Orthorhombic Fe2CoMnNi4 from first principles

Fe2CoMnNi4 was derived from Fe2CoPtNi4 (Pmmm; itself made from Ni3Fe by substitution) by replacing Pt by Mn.

Method
PBEsol: plane-wave DFT (Quantum ESPRESSO), gave the structure
SevenNet-0: machine-learned potential, relaxed for itself
optB88-vdW: plane-wave DFT (VASP), at the PBEsol geometry

Computing times, on virtual CPUs of a shared server
Method | k-points | One run
PBEsol (Quantum ESPRESSO) | 10×10×5 | 4.7 min on 16 CPUs
optB88-vdW (VASP) | 10×10×5 | not given
SevenNet-0 | n/a | under 1 s on 1 CPU
One run is the wall time to compute the 8-atom cell from scratch, at fixed geometry with those k-points, plus any analysis of its bands, orbitals and charges, which differs between methods.

The density of states is a broadened average over interpolated bands, and can be 20% or more from the value at the Fermi level itself. The formation energy's elemental references include antiferromagnetic fcc Mn. The spins were started parallel, and another order may lie lower.

Structure
The crystal is orthorhombic (Pmmm). Its primitive cell in fractional coordinates:
a, b, c = 3.577, 3.439, 7.103 Å; α, β, γ = 90°, 90°, 90°
Fe 0 0 0.7373
Fe 0 0 0.2627
Co 0 0.5 0.5
Ni 0.5 0 0.5
Ni 0.5 0.5 0.7449
Ni 0 0.5 0
Ni 0.5 0.5 0.2551
Mn 0.5 0 0

Properties
Property | PBEsol | SevenNet-0 | optB88-vdW
Formation energy (eV/atom) | −0.018 | 0.007 | n/a
Spin moment per atom (μB) | 1.63 | n/a | 1.57
Volume per atom (Å³) | 10.92 | 11.31 | n/a
Bulk modulus (GPa) | n/a | 135 | n/a
Density of states at E_F (states/eV per atom) | 0.78 | n/a | 0.91

It has no band gap in PBEsol, and the states at the Fermi level are mainly Ni d and Fe d.

Stability
At 0 K, SevenNet-0 finds no imaginary vibration in a supercell of 64 atoms.